LaTi2Zn4 (I4/mmm)

LaTi2Zn4 was modelled from LaTi2Ga4 (I4/mmm) by replacing Ga by Zn.

Structure relaxed by r2SCAN in our DFT code. Also run on that structure: the hybrid HSE06 (our DFT code). Relaxed separately: PBEsol (our DFT code).

Computing times, on virtual CPUs of a shared Intel Xeon server
Method | k-points | One run
r2SCAN (our DFT code) | 9×9×9 | 94 s on 1 CPU
PBEsol (our DFT code) | 9×9×9 | 70 s on 1 CPU
SCAN (GPAW) | 9×9×9 | not given
HSE06 (our DFT code) | 7×7×7 | 59 s on 6 CPUs
HISS (our DFT code) | 7×7×7 | 60 s on 6 CPUs
One run is the wall time to compute the 7-atom cell from scratch, at fixed geometry with those k-points, plus any analysis of its bands, orbitals and charges, which differs between methods.

The resistivity is only the part that phonons cause in a perfect, ordered crystal, by the Boltzmann equation with harmonic phonons and no thermal expansion. In tests, half of 74 compounds measured 1.1 to 2 times r2SCAN's value, or 1.2 to 2.1 times PBEsol's, in part from their defects. A quarter measured more, carbides often several times as much, and a few about a third less than was computed. The mean over directions is the inverse of the mean conductivity, and is near a polycrystal's value. HSE06 tends to make a metal's bands too wide and its moments too large, so a GGA is often nearer to measurement. The density of states is a broadened average over interpolated bands, and can be 20% or more from the value at the Fermi level itself.

{"space_group": "I4/mmm (No. 139)", "abc_angstrom": [7.079, 7.079, 4.967], "angles": [90, 90, 90], "sites": [["Ti", "4d", 0, 0.5, 0.25], ["Zn", "8h", 0.3074, 0.3074, 0], ["La", "2a", 0, 0, 0]]}

Formation energy (eV/atom): r2SCAN gives −0.298, PBEsol gives −0.287
Volume per atom (Å³): r2SCAN gives 17.78, PBEsol gives 17.24
Resistivity from phonons at 300 K (mean over directions), in μΩ cm: r2SCAN gives 26.4, PBEsol gives 24.6
Bulk modulus (GPa): PBEsol gives 95
Density of states at E_F (states/eV per atom): r2SCAN gives 0.62, HSE06 gives 0.47, PBEsol gives 0.66
Shear modulus (GPa): PBEsol gives 62

It has no band gap in r2SCAN. It has none in HSE06 or HISS either. The machine-learned potential PET-OMat-S disagrees on the shear modulus, giving 40 GPa.

At 0 K, r2SCAN finds no imaginary vibration in a supercell of 56 atoms.